Crystal record: ZrTiVSe6 (Cm)

ZrTiVSe6 was derived from Ti2VSe6 (C2/m) by replacing 50% of the Ti by Zr in an ordered pattern.

How was it computed?
r2SCAN+D3(BJ): meta-GGA DFT (our DFT code), gave the structure
HSE06+D3(BJ): hybrid DFT (our DFT code), relaxed for itself

Computing times, on virtual CPUs of a shared AMD EPYC server
Method | k-points | One run
r2SCAN+D3(BJ) (our DFT code) | 8×4×8 | 3.6 min on 4 CPUs
r2SCAN+D3(BJ)-ATM (our DFT code) | 8×4×8 | 2.7 min on 2 CPUs
HSE03 (our DFT code) | 5×3×5 | 85 s on 6 CPUs
HSE06+D3(BJ) (our DFT code) | 8×4×8 | 2.8 min on 16 CPUs
PBEsol+DMFT (w2dynamics) | 10×6×10 | not given
One run is the wall time to compute the 9-atom cell from scratch, at fixed geometry with those k-points, plus any analysis of its bands, orbitals and charges, which differs between methods. DMFT's k-points and times are for primitive cells, which can have fewer atoms, and one run covers its bands and all the iterations of its loop.

r2SCAN+D3(BJ) tends to overstate a metal's moments. HSE06+D3(BJ) (our DFT code): In tests on layered crystals, this functional made a layer's own lattice about 1% too small, and put the layers about 3% too close. HSE06+D3(BJ) tends to make a metal's bands too wide and its moments too large, so a GGA is often nearer to measurement. Bulk ZrTiVSe6 was computed with parallel spins. At its relaxed geometry under rVV10, the lower of two antiparallel starts ends within 15 meV per magnetic atom, so the true order is left open.

Where are the atoms?
The crystal is monoclinic (Cm). Its primitive cell in extended XYZ format, in Å:
9
Lattice="0 3.5773 0 -2.6366 0 7.0978 8.0684 -1.7886 0.4209" pbc="T T T"
Zr 3.648 0 5.047
Ti 1.752 1.789 2.451
V 0.042 0 0.03
Se 2.435 0 0.777
Se 2.981 1.789 6.87
Se 1.097 0 4.165
Se 4.248 1.789 3.168
Se -1.911 1.789 5.46
Se 7.434 0 2.106

What is known of its stability?
At 0 K, rVV10 in our DFT code finds no imaginary vibration at the zone centre. Its r2SCAN+D3(BJ) energy of mixing from Ti2VSe6 and Zr2VSe6 in the C2/m structure is +9 meV/atom.

What does the calculation predict?
Property | r2SCAN+D3(BJ) | HSE06+D3(BJ)
Formation energy (eV/atom) | −1.189 | −1.181
Spin moment per atom (μB) | 0.14 | 0.17
Volume per atom (Å³) | 23.20 | 21.67
Bulk modulus (GPa) | 34 | n/a

It has no band gap in r2SCAN+D3(BJ), and the states at the Fermi level are mainly Se p and V d. It has none in HSE06+D3(BJ) either. VdW-DF2 in the program VASP disagrees on the volume per atom, giving 26.19 Å³. Local-orbital LDA in the program CP2K has no result, as it relaxes the crystal to another structure. Dynamical mean-field theory (PBEsol+DMFT in w2dynamics; U = 3.7 eV and J = 0.57 eV on Ti d; U = 4.9 eV and J = 0.64 eV on V d; a static U of 3 eV on Se p) describes the paramagnet at 600 K. Such results depend on U and J, and some true Mott insulators stay metals. The paramagnet is a metal whose quasiparticles are damped, so its mass enhancement is rough. It has a mass enhancement of 1.8 and unscreened d moments of up to 1.1 μB.